Relaxed structures: Nb14PtSn

The amount of Zr in Nb14PtSn was varied, by putting it in place of one Nb atom (site 6 of 6) in cells of 32 and 16 atoms. In each cell the atoms and the lattice relaxed.

Nb14PtSn (Cmmm), relaxed in r2SCAN+rVV10:
{"group": "Cmmm", "cell": {"a": 6.837, "b": 9.202, "c": 9.076}, "sites": [["Nb", "2a", 0, 0, 0], ["Nb", "2b", 0, 0.5, 0], ["Nb", "4e", 0.25, 0.25, 0], ["Nb", "4f", 0.25, 0.25, 0.5], ["Nb", "8n", 0, 0.2456, 0.2565], ["Nb", "8o", 0.24, 0.5, 0.2477], ["Pt", "2c", 0, 0.5, 0.5], ["Sn", "2d", 0, 0, 0.5]]}

Nb14PtSn (Cmmm), relaxed in HSE06:
{"group": "Cmmm", "cell": {"a": 6.843, "b": 9.193, "c": 9.062}, "sites": [["Nb", "2a", 0, 0, 0], ["Nb", "2b", 0, 0.5, 0], ["Nb", "4e", 0.25, 0.25, 0], ["Nb", "4f", 0.25, 0.25, 0.5], ["Nb", "8n", 0, 0.2451, 0.2564], ["Nb", "8o", 0.2392, 0.5, 0.2476], ["Pt", "2c", 0, 0.5, 0.5], ["Sn", "2d", 0, 0, 0.5]]}

Zr substituting for Nb (site 6 of 6) in Nb14PtSn (Cmmm), 3.57% Zr, relaxed in r2SCAN:
32
Lattice="-6.863 0 0.0061 0 -9.2415 0 3.4233 4.6208 9.138" pbc="T T T"
Nb -0.03 -6.935 2.341
Nb -3.412 -6.848 2.342
Nb -5.232 -4.621 2.263
Nb -1.654 -4.621 2.283
Nb -3.412 -2.394 2.342
Nb -0.03 -2.306 2.341
Zr -5.054 0 2.312
Nb -1.776 0 2.252
Nb -1.731 -6.914 4.569
Sn -3.455 -4.621 4.577
Pt 0.012 -4.621 4.584
Nb -1.731 -2.328 4.569
Nb 1.697 -2.307 4.576
Pt -3.357 0 4.589
Sn -0.047 0 4.605
Nb 1.697 2.307 4.576
Nb -3.436 -2.352 6.8
Nb -0.013 -2.269 6.799
Nb -0.013 2.269 6.799
Nb -3.436 2.352 6.8
Nb -1.659 -4.621 6.88
Nb 1.636 -4.621 6.87
Nb -1.79 0 6.904
Nb 1.788 0 6.855
Nb 0.028 -4.621 9.112
Nb 3.401 -4.621 9.117
Nb -1.721 -2.307 9.134
Nb 1.712 -2.307 9.131
Nb -0.003 0 9.13
Nb 3.416 0 9.127
Nb -1.721 2.307 9.134
Nb 1.712 2.307 9.131

Zr substituting for Nb (site 6 of 6) in Nb14PtSn (Cmmm), 3.57% Zr, relaxed in PBEsol:
32
Lattice="-6.7886 0 0.0049 0 -9.1617 0 3.3877 4.5808 9.0667" pbc="T T T"
Nb -5.165 -4.581 2.239
Nb -1.751 0 2.23
Nb -0.026 -6.874 2.321
Nb -3.377 -6.8 2.322
Nb -1.64 -4.581 2.258
Nb -3.377 -2.362 2.322
Nb -0.026 -2.288 2.321
Zr -5.011 0 2.283
Nb -1.711 -6.857 4.533
Sn -3.415 -4.581 4.539
Pt 0.01 -4.581 4.545
Nb -1.711 -2.305 4.533
Nb 1.682 -2.287 4.539
Nb 1.682 2.287 4.539
Pt -3.336 0 4.554
Sn -0.043 0 4.568
Nb -3.397 -2.325 6.748
Nb -0.011 -2.255 6.746
Nb -3.397 2.325 6.748
Nb -0.011 2.255 6.746
Nb -1.644 -4.581 6.829
Nb 1.627 -4.581 6.823
Nb 1.762 0 6.811
Nb -1.762 0 6.853
Nb 0.025 -4.581 9.041
Nb 3.368 -4.581 9.046
Nb -1.701 -2.287 9.063
Nb 1.695 -2.286 9.061
Nb -0.002 0 9.06
Nb 3.382 0 9.058
Nb -1.701 2.287 9.063
Nb 1.695 2.286 9.061

Zr substituting for Nb (site 6 of 6) in Nb14PtSn (Cmmm), 3.57% Zr, relaxed in r2SCAN+rVV10:
32
Lattice="-6.8401 0 0.0058 0 -9.2154 0 3.4122 4.6077 9.1107" pbc="T T T"
Nb -1.77 0 2.245
Nb -0.029 -6.916 2.335
Nb -3.402 -6.829 2.336
Nb -5.214 -4.608 2.255
Nb -1.649 -4.608 2.275
Nb -3.402 -2.386 2.336
Nb -0.029 -2.3 2.335
Zr -5.038 0 2.304
Nb -1.724 -6.893 4.555
Sn -3.445 -4.608 4.562
Pt 0.014 -4.608 4.57
Nb -1.724 -2.323 4.555
Nb 1.692 -2.298 4.562
Pt -3.345 0 4.575
Sn -0.049 0 4.591
Nb 1.692 2.298 4.562
Nb -3.424 -2.346 6.778
Nb -0.013 -2.264 6.778
Nb 1.781 0 6.834
Nb -3.424 2.346 6.778
Nb -0.013 2.264 6.778
Nb -1.654 -4.608 6.859
Nb 1.632 -4.608 6.85
Nb -1.784 0 6.884
Nb 0.027 -4.608 9.086
Nb 3.391 -4.608 9.091
Nb -1.715 -2.302 9.107
Nb 1.706 -2.301 9.104
Nb -0.004 0 9.103
Nb 3.404 0 9.099
Nb -1.715 2.302 9.107
Nb 1.706 2.301 9.104

Zr substituting for Nb (site 6 of 6) in Nb14PtSn (Cmmm), 3.57% Zr, relaxed in HSE06:
32
Lattice="-6.8404 0 0.0077 0 -9.2067 0 3.4099 4.6033 9.101" pbc="T T T"
Nb -1.775 0 2.243
Nb -0.033 -6.909 2.332
Nb -3.401 -6.816 2.334
Nb -5.222 -4.603 2.25
Nb -1.649 -4.603 2.276
Nb -3.401 -2.391 2.334
Nb -0.033 -2.297 2.332
Zr -5.031 0 2.306
Nb -1.727 -6.884 4.551
Sn -3.449 -4.603 4.559
Pt 0.019 -4.603 4.566
Nb -1.727 -2.323 4.551
Nb 1.688 -2.296 4.558
Pt -3.332 0 4.572
Sn -0.051 0 4.589
Nb 1.688 2.296 4.558
Nb 1.626 -4.603 6.843
Nb -3.426 -2.347 6.773
Nb -0.015 -2.259 6.772
Nb 1.785 0 6.828
Nb -3.426 2.347 6.773
Nb -0.015 2.259 6.772
Nb -1.653 -4.603 6.856
Nb -1.789 0 6.882
Nb 0.03 -4.603 9.077
Nb 3.383 -4.603 9.08
Nb -1.718 -2.299 9.097
Nb 1.705 -2.301 9.094
Nb -0.007 0 9.092
Nb 3.4 0 9.087
Nb -1.718 2.299 9.097
Nb 1.705 2.301 9.094

Zr substituting for Nb (site 6 of 6) in Nb14PtSn (Cmmm), 7.14% Zr, relaxed in r2SCAN:
16
Lattice="3.4377 -4.664 -0.0059 3.4377 4.664 -0.0059 -0.0159 0 9.1085" pbc="T T T"
Nb 5.082 0 2.224
Nb 3.429 -2.382 2.318
Zr 1.813 0 2.301
Nb 3.429 2.382 2.318
Nb 5.124 -2.343 4.548
Nb 5.124 2.343 4.548
Pt 3.501 0 4.576
Sn 6.817 0 4.579
Nb 3.42 -2.375 6.771
Nb 1.781 0 6.847
Nb 3.42 2.375 6.771
Nb 5.071 0 6.869
Nb 1.71 -2.331 9.09
Nb 3.449 0 9.063
Nb 6.84 0 9.067
Nb 1.71 2.331 9.09

Zr substituting for Nb (site 6 of 6) in Nb14PtSn (Cmmm), 7.14% Zr, relaxed in PBEsol:
16
Lattice="3.4026 -4.6173 -0.0052 3.4026 4.6173 -0.0052 -0.0138 0 9.0375" pbc="T T T"
Nb 5.038 0 2.204
Nb 3.395 -2.351 2.301
Zr 1.785 0 2.274
Nb 3.395 2.351 2.301
Nb 5.076 -2.319 4.513
Pt 3.454 0 4.542
Sn 6.751 0 4.543
Nb 5.076 2.319 4.513
Nb 3.388 -2.346 6.718
Nb 3.388 2.346 6.718
Nb 1.758 0 6.801
Nb 5.028 0 6.821
Nb 1.694 -2.307 9.02
Nb 3.414 0 8.996
Nb 6.774 0 8.999
Nb 1.694 2.307 9.02

Zr substituting for Nb (site 6 of 6) in Nb14PtSn (Cmmm), 7.14% Zr, relaxed in r2SCAN+rVV10:
16
Lattice="3.4235 -4.656 -0.0055 3.4235 4.656 -0.0055 -0.0149 0 9.0783" pbc="T T T"
Nb 5.06 0 2.217
Nb 3.416 -2.377 2.312
Zr 1.805 0 2.29
Nb 3.416 2.377 2.312
Nb 5.105 -2.341 4.533
Nb 5.105 2.341 4.533
Pt 3.487 0 4.561
Sn 6.788 0 4.563
Nb 3.407 -2.371 6.748
Nb 3.407 2.371 6.748
Nb 1.773 0 6.825
Nb 5.051 0 6.848
Nb 3.433 0 9.034
Nb 6.815 0 9.038
Nb 1.703 -2.327 9.06
Nb 1.703 2.327 9.06

Zr substituting for Nb (site 6 of 6) in Nb14PtSn (Cmmm), 7.14% Zr, relaxed in HSE06:
16
Lattice="3.414 -4.7021 -0.0045 3.414 4.7021 -0.0045 -0.0123 0 9.0142" pbc="T T T"
Nb 5.043 0 2.185
Nb 3.406 -2.407 2.277
Zr 1.812 0 2.26
Nb 3.406 2.407 2.277
Nb 5.088 -2.357 4.502
Pt 3.487 0 4.528
Sn 6.774 0 4.538
Nb 5.088 2.357 4.502
Nb 3.398 -2.399 6.717
Nb 3.398 2.399 6.717
Nb 1.777 0 6.8
Nb 5.029 0 6.818
Nb 1.701 -2.348 8.997
Nb 3.429 0 8.97
Nb 6.793 0 8.975
Nb 1.701 2.348 8.997
